Relaxed structures: In3AlO6

One point defect at a time was put into In3AlO6: In vacancy (site 2 of 3); Al interstitial; Li interstitial. The perfect cell has 40 atoms. Its lattice was held, and the atoms relaxed.

A neutral In vacancy (site 2 of 3) in In3AlO6 (R3), 40-atom cell, spin-polarized, relaxed in PBEsol (Quantum ESPRESSO):
{"group": "R3", "cell": {"a": 10.651, "c": 14.036}, "sites": [["Al", "3a", 0, 0, 0.6496], ["Al", "9b", 0.0001, 0.5044, 0.6489], ["In", "3a", 0, 0, 0.168], ["In", "3a", 0, 0, 0.8635], ["In", "9b", 0.0015, 0.5019, 0.1409], ["In", "9b", 0.1651, 0.3354, 0.6922], ["In", "9b", 0.168, 0.8314, 0.201], ["O", "9b", 0.0007, 0.3113, 0.9171], ["O", "9b", 0.0232, 0.8565, 0.5827], ["O", "9b", 0.0259, 0.6876, 0.0749], ["O", "9b", 0.0304, 0.1853, 0.0789], ["O", "9b", 0.1436, 0.4453, 0.0762], ["O", "9b", 0.1439, 0.0066, 0.7417], ["O", "9b", 0.1495, 0.6688, 0.5844], ["O", "9b", 0.1758, 0.688, 0.9146]]}

A neutral Al interstitial in In3AlO6 (R3), 40-atom cell, relaxed in PBEsol (Quantum ESPRESSO):
41
Lattice="-5.3254 -3.0746 4.6785 -5.3254 3.0746 -4.6785 0 -6.1492 -4.6785" pbc="T T T"
In -5.256 -3.128 -7.423
O -6.45 -4.274 -5.858
O -3.714 -3.164 -5.852
O -6.091 -1.403 -5.744
Al -8.123 -4.601 -4.939
Al -2.586 -4.5 -4.939
Al -5.325 0 -4.514
In -5.403 -3.101 -4.327
O -9.854 -4.496 -3.91
O -1.631 -3.055 -3.91
O -7.547 -5.808 -3.595
O -1.801 -5.78 -3.603
O -3.921 -4.397 -3.597
O -7.407 -3.281 -3.603
In -5.326 -6.15 -3.404
O -4.666 -1.339 -3.44
O -6.815 0.099 -3.44
O -4.495 1.24 -3.44
In -2.743 -1.57 -2.744
In -7.977 -1.451 -2.745
In -2.759 -4.747 -1.837
In -7.822 -4.628 -1.836
In -5.325 0 -1.563
O -6.388 -7.325 -1.361
O -3.776 -6.481 -1.361
O -5.812 -4.642 -1.361
O -3.546 -2.888 -1.172
O -6.387 -1.912 -1.179
O -8.716 -0.097 -1.173
O -3.138 0.036 -1.18
O -9.052 -3.036 -1.065
O -0.832 -1.709 -1.064
Al -5.325 -6.149 -0.42
Al -5.267 -3.197 -0.26
In -7.926 -1.591 0.352
In -2.647 -1.457 0.352
O -4.493 -4.748 0.769
O -6.768 -3.237 1.075
O -4.51 -2.094 1.083
In -5.326 -6.149 2.172
In -5.395 -2.923 2.842

A neutral Li interstitial in In3AlO6 (R3), 40-atom cell, relaxed in PBEsol (Quantum ESPRESSO):
{"group": "R3", "cell": {"a": 10.651, "c": 14.036}, "sites": [["Al", "3a", 0, 0, 0.1678], ["Al", "9b", 0.1673, 0.3351, 0.4836], ["In", "3a", 0, 0, 0.3738], ["In", "3a", 0, 0, 0.6287], ["In", "3a", 0, 0, 0.8351], ["In", "9b", 0.0008, 0.4983, 0.6429], ["In", "9b", 0.0013, 0.5019, 0.8595], ["In", "9b", 0.1646, 0.8311, 0.6983], ["Li", "3a", 0, 0, 0.0051], ["O", "9b", 0.0173, 0.3499, 0.0862], ["O", "9b", 0.0176, 0.8594, 0.0867], ["O", "9b", 0.0306, 0.6869, 0.5751], ["O", "9b", 0.0319, 0.1962, 0.5751], ["O", "9b", 0.1415, 0.0018, 0.2502], ["O", "9b", 0.1446, 0.6679, 0.086], ["O", "9b", 0.1717, 0.4824, 0.5784], ["O", "9b", 0.1727, 0.1454, 0.7423]]}
